Relaxed structures: HfZr3O8

Biaxial strain was applied to HfZr3O8 in the (001) plane. Positive strain is tensile. The atoms and the rest of the lattice relaxed, so that the only stress is the imposed one.

HfZr3O8 (P-4m2), -1.5% biaxial strain in the (001) plane, relaxed in PBE (VASP):
{"group": "P-4m2", "cell": {"a": 3.56, "c": 10.609}, "sites": [["Hf", "1a", 0, 0, 0], ["O", "2g", 0, 0.5, 0.1507], ["O", "2g", 0, 0.5, 0.4017], ["O", "2g", 0, 0.5, 0.6525], ["O", "2g", 0, 0.5, 0.9035], ["Zr", "1d", 0, 0, 0.5], ["Zr", "2f", 0.5, 0.5, 0.2491]]}

HfZr3O8 (P-4m2), +1.5% biaxial strain in the (001) plane, relaxed in PBE (VASP):
{"group": "P-4m2", "cell": {"a": 3.668, "c": 10.476}, "sites": [["Hf", "1a", 0, 0, 0], ["O", "2g", 0, 0.5, 0.153], ["O", "2g", 0, 0.5, 0.4039], ["O", "2g", 0, 0.5, 0.6547], ["O", "2g", 0, 0.5, 0.9057], ["Zr", "1d", 0, 0, 0.5], ["Zr", "2f", 0.5, 0.5, 0.2492]]}

HfZr3O8 (P-4m2), +3% biaxial strain in the (001) plane, relaxed in PBE (VASP):
{"group": "P-4m2", "cell": {"a": 3.722, "c": 10.427}, "sites": [["Hf", "1a", 0, 0, 0], ["O", "2g", 0, 0.5, 0.1545], ["O", "2g", 0, 0.5, 0.4054], ["O", "2g", 0, 0.5, 0.6562], ["O", "2g", 0, 0.5, 0.9071], ["Zr", "1d", 0, 0, 0.5], ["Zr", "2f", 0.5, 0.5, 0.2492]]}

HfZr3O8 (P-4m2), +3% biaxial strain in the (001) plane, other dimensions held, relaxed in PBE (VASP):
{"group": "P-4m2", "cell": {"a": 3.722, "c": 10.535}, "sites": [["Hf", "1a", 0, 0, 0], ["O", "2g", 0, 0.5, 0.156], ["O", "2g", 0, 0.5, 0.4069], ["O", "2g", 0, 0.5, 0.6577], ["O", "2g", 0, 0.5, 0.9087], ["Zr", "1d", 0, 0, 0.5], ["Zr", "2f", 0.5, 0.5, 0.2492]]}
